Relaxed structures: Co3Sn2S2

Biaxial strain was applied to Co3Sn2S2 in the (0001) plane. Positive strain is tensile. The atoms and the rest of the lattice relaxed, so that the only stress is the imposed one.

Co3Sn2S2 (R-3m), -1% biaxial strain in the (0001) plane, spin-polarized, relaxed in PBE (GPAW):
{"group": "R-3m", "cell": {"a": 5.334, "c": 13.245}, "sites": [["Co", "9d", 0, 0.5, 0.5], ["S", "6c", 0, 0, 0.2816], ["Sn", "3a", 0, 0, 0], ["Sn", "3b", 0, 0, 0.5]]}

Co3Sn2S2 (R-3m), -0.5% biaxial strain in the (0001) plane, spin-polarized, relaxed in PBE (GPAW):
{"group": "R-3m", "cell": {"a": 5.361, "c": 13.205}, "sites": [["Co", "9d", 0, 0.5, 0.5], ["S", "6c", 0, 0, 0.2813], ["Sn", "3a", 0, 0, 0], ["Sn", "3b", 0, 0, 0.5]]}

Co3Sn2S2 (R-3m), +0.5% biaxial strain in the (0001) plane, spin-polarized, relaxed in PBE (GPAW):
{"group": "R-3m", "cell": {"a": 5.415, "c": 13.127}, "sites": [["Co", "9d", 0, 0.5, 0.5], ["S", "6c", 0, 0, 0.2808], ["Sn", "3a", 0, 0, 0], ["Sn", "3b", 0, 0, 0.5]]}

Co3Sn2S2 (R-3m), +1% biaxial strain in the (0001) plane, spin-polarized, relaxed in PBE (GPAW):
{"group": "R-3m", "cell": {"a": 5.442, "c": 13.089}, "sites": [["Co", "9d", 0, 0.5, 0.5], ["S", "6c", 0, 0, 0.2806], ["Sn", "3a", 0, 0, 0], ["Sn", "3b", 0, 0, 0.5]]}

Co3Sn2S2 (R-3m), +1% biaxial strain in the (0001) plane, other dimensions held, spin-polarized, relaxed in PBE (GPAW):
{"group": "R-3m", "cell": {"a": 5.442, "c": 13.166}, "sites": [["Co", "9d", 0, 0.5, 0.5], ["S", "6c", 0, 0, 0.2802], ["Sn", "3a", 0, 0, 0], ["Sn", "3b", 0, 0, 0.5]]}
